Relaxed structures: Mo2CoS4

Films of Mo2CoS4 with (001) faces were cut to different thicknesses. Each has the bulk's composition, and bare surfaces. The in-plane lattice was held at the bulk's, and all atoms relaxed.

Mo2CoS4 (C2/m), relaxed in PBE (VASP):
{"group": "C2/m", "cell": {"a": 12.39, "b": 3.201, "c": 5.921, "beta": 114.76}, "sites": [["Co", "2a", 0, 0, 0], ["Mo", "4i", 0.2394, 0.5, 0.6826], ["S", "4i", 0.098, 0, 0.4285], ["S", "4i", 0.1318, 0.5, 0.9763]]}

The (001) surface of Mo2CoS4 (C2/m), 5.4 Å film, relaxed in PBE (VASP):
7
Lattice="3.201 0 0 -1.6005 6.195 0 0 0 17.6082" pbc="T T F"
S 1.6 3.053 6.52
Mo 1.6 1.323 7.922
S 0 5.173 8.216
Co 1.6 3.716 8.804
S 0 2.258 9.392
Mo 1.6 6.109 9.686
S 1.6 4.378 11.088

The (001) surface of Mo2CoS4 (C2/m), 10.8 Å film, relaxed in PBE (VASP):
14
Lattice="3.201 0 0 -1.6005 6.195 0 0 0 22.9846" pbc="T T F"
S 1.6 3.014 6.264
Mo 1.6 1.468 7.881
S 0 5.374 8.123
Co 1.6 4.004 8.264
S 0 2.387 9.317
Mo 0 0.009 9.92
S 1.6 4.234 11.369
S 1.6 0.717 11.616
Mo 0 4.943 13.065
S 0 2.565 13.668
Co 1.6 0.947 14.72
S 1.6 5.773 14.862
Mo 1.6 3.484 15.104
S 1.6 1.938 16.72

The (001) surface of Mo2CoS4 (C2/m), 16.1 Å film, relaxed in PBE (VASP):
21
Lattice="3.201 0 0 -1.6005 6.195 0 0 0 28.361" pbc="T T F"
S 1.6 3.02 6.545
Mo 1.6 1.287 7.928
S 0 5.223 8.393
Co 1.6 3.818 8.738
S 0 2.208 9.317
Mo 0 0.012 10.429
S 1.6 3.905 11.138
S 1.6 1.069 11.861
Mo 0 5.009 12.469
S 0 2.924 14.049
Co 1.6 1.236 14.18
S 1.6 5.743 14.312
Mo 1.6 3.659 15.892
S 1.6 1.404 16.5
S 0 4.763 17.223
Mo 0 2.46 17.932
S 0 0.265 19.044
Co 0 4.849 19.623
S 1.6 3.444 19.968
Mo 1.6 1.186 20.433
S 0 5.648 21.816
